Relaxed structures: Pb3SnTe3S

In Pb3SnTe3S, every Pb atom was replaced by Cd, Ba or Hg. Each began in the structure of Pb3SnTe3S, and the atoms and the lattice relaxed within its symmetry.

Cd3SnTe3S (Cm), unstable to distortion according to a learned potential, relaxed in PBEsol (VASP):
{"group": "Cm", "cell": {"a": 31.283, "b": 4.275, "c": 7.024, "beta": 93.24}, "sites": [["Cd", "2a", 0.1191, 0, 0.6711], ["Cd", "2a", 0.1518, 0.5, 0.1683], ["Cd", "2a", 0.2266, 0.5, 0.6799], ["Cd", "2a", 0.2811, 0, 0.1747], ["Cd", "2a", 0.3603, 0, 0.7371], ["Cd", "2a", 0.4082, 0.5, 0.2622], ["S", "2a", 0.1529, 0.5, 0.5229], ["S", "2a", 0.4535, 0, 0.1833], ["Sn", "2a", 0.0082, 0, 0.9989], ["Sn", "2a", 0.492, 0, 0.5271], ["Te", "2a", 0.0471, 0, 0.386], ["Te", "2a", 0.0773, 0.5, 0.9185], ["Te", "2a", 0.1975, 0, 0.9942], ["Te", "2a", 0.2772, 0, 0.5679], ["Te", "2a", 0.3312, 0.5, 0.0438], ["Te", "2a", 0.4162, 0.5, 0.6642]]}

Ba3SnTe3S (Cm), relaxed in PBEsol (VASP):
{"group": "Cm", "cell": {"a": 30.702, "b": 4.716, "c": 8.181, "beta": 94.96}, "sites": [["Ba", "2a", 0.1232, 0.5, 0.8595], ["Ba", "2a", 0.124, 0, 0.3831], ["Ba", "2a", 0.2455, 0, 0.7288], ["Ba", "2a", 0.2503, 0.5, 0.263], ["Ba", "2a", 0.3827, 0, 0.1073], ["Ba", "2a", 0.3854, 0.5, 0.6419], ["S", "2a", 0.1837, 0.5, 0.5553], ["S", "2a", 0.4417, 0, 0.8007], ["Sn", "2a", 0.0011, 0, 0.0057], ["Sn", "2a", 0.4925, 0, 0.5384], ["Te", "2a", 0.054, 0, 0.6904], ["Te", "2a", 0.0543, 0.5, 0.176], ["Te", "2a", 0.1859, 0, 0.0615], ["Te", "2a", 0.3118, 0.5, 0.9325], ["Te", "2a", 0.3185, 0, 0.4372], ["Te", "2a", 0.4453, 0.5, 0.3188]]}

Hg3SnTe3S (Cm), unstable to distortion according to a learned potential, relaxed in PBEsol (VASP):
{"group": "Cm", "cell": {"a": 27.675, "b": 4.201, "c": 7.304, "beta": 94.76}, "sites": [["Hg", "2a", 0.1315, 0.5, 0.8645], ["Hg", "2a", 0.1329, 0, 0.3835], ["Hg", "2a", 0.2433, 0, 0.7258], ["Hg", "2a", 0.2481, 0.5, 0.2688], ["Hg", "2a", 0.3708, 0, 0.1119], ["Hg", "2a", 0.377, 0.5, 0.6409], ["S", "2a", 0.1826, 0.5, 0.5512], ["S", "2a", 0.4454, 0, 0.8169], ["Sn", "2a", 0.4974, 0.5, 0.9936], ["Sn", "2a", 0.4974, 0, 0.5132], ["Te", "2a", 0.0635, 0, 0.6907], ["Te", "2a", 0.064, 0.5, 0.1947], ["Te", "2a", 0.1907, 0, 0.0541], ["Te", "2a", 0.3088, 0, 0.4428], ["Te", "2a", 0.3155, 0.5, 0.9259], ["Te", "2a", 0.4313, 0.5, 0.3216]]}

Cd3SnTe3S (Cm), held on the lattice of Pb3SnTe3S, relaxed in r2SCAN (VASP):
{"group": "Cm", "cell": {"a": 29.504, "b": 4.496, "c": 7.916, "beta": 94.63}, "sites": [["Cd", "2a", 0.0965, 0, 0.2913], ["Cd", "2a", 0.139, 0.5, 0.7615], ["Cd", "2a", 0.2212, 0.5, 0.1907], ["Cd", "2a", 0.2722, 0, 0.6053], ["Cd", "2a", 0.35, 0, 0.1768], ["Cd", "2a", 0.3867, 0.5, 0.6535], ["S", "2a", 0.0489, 0.5, 0.2155], ["S", "2a", 0.3499, 0, 0.5121], ["Sn", "2a", 0.0063, 0.5, 0.489], ["Sn", "2a", 0.4899, 0.5, 0.0326], ["Te", "2a", 0.0854, 0, 0.6459], ["Te", "2a", 0.1665, 0, 0.0702], ["Te", "2a", 0.2176, 0.5, 0.5601], ["Te", "2a", 0.303, 0.5, 0.0329], ["Te", "2a", 0.4219, 0, 0.9115], ["Te", "2a", 0.445, 0.5, 0.3511]]}

Cd3SnTe3S (Cm), held on the lattice of Pb3SnTe3S, relaxed in PBEsol (VASP):
{"group": "Cm", "cell": {"a": 29.086, "b": 4.436, "c": 7.67, "beta": 95.18}, "sites": [["Cd", "2a", 0.1132, 0, 0.3509], ["Cd", "2a", 0.1459, 0.5, 0.83], ["Cd", "2a", 0.2274, 0.5, 0.3569], ["Cd", "2a", 0.2758, 0, 0.8074], ["Cd", "2a", 0.3623, 0, 0.2273], ["Cd", "2a", 0.4032, 0.5, 0.701], ["S", "2a", 0.1526, 0.5, 0.4901], ["S", "2a", 0.4511, 0, 0.7891], ["Sn", "2a", 0.0047, 0, 0.9762], ["Sn", "2a", 0.4971, 0, 0.5113], ["Te", "2a", 0.0587, 0, 0.6657], ["Te", "2a", 0.0747, 0.5, 0.1008], ["Te", "2a", 0.1959, 0, 0.9868], ["Te", "2a", 0.2837, 0, 0.4343], ["Te", "2a", 0.3332, 0.5, 0.9296], ["Te", "2a", 0.4204, 0.5, 0.3425]]}
